Relaxed structures: LiGdSe2

One point defect at a time was put into LiGdSe2: Li vacancy; Gd-on-Li antisite. The perfect cell has 28 atoms. Its lattice was held, and the atoms relaxed.

A neutral Li vacancy in LiGdSe2 (R-3m), 28-atom cell, spin-polarized, relaxed in PBEsol:
{"group": "R-3", "cell": {"a": 10.729, "c": 19.101}, "sites": [["Gd", "3a", 0, 0, 0], ["Gd", "18f", 0.0477, 0.2367, 0.6635], ["Li", "18f", 0.0491, 0.2403, 0.1671], ["Se", "6c", 0, 0, 0.2493], ["Se", "18f", 0.0494, 0.2445, 0.4185], ["Se", "18f", 0.0497, 0.2383, 0.9144]]}

A neutral Gd-on-Li antisite in LiGdSe2 (R-3m), 28-atom cell, spin-polarized, relaxed in PBEsol:
{"group": "R-3", "cell": {"a": 10.729, "c": 19.101}, "sites": [["Gd", "3a", 0, 0, 0], ["Gd", "3b", 0, 0, 0.5], ["Gd", "18f", 0.0508, 0.2391, 0.6685], ["Li", "18f", 0.0397, 0.2284, 0.1663], ["Se", "6c", 0, 0, 0.2462], ["Se", "18f", 0.0441, 0.2371, 0.9136], ["Se", "18f", 0.0501, 0.2419, 0.4191]]}
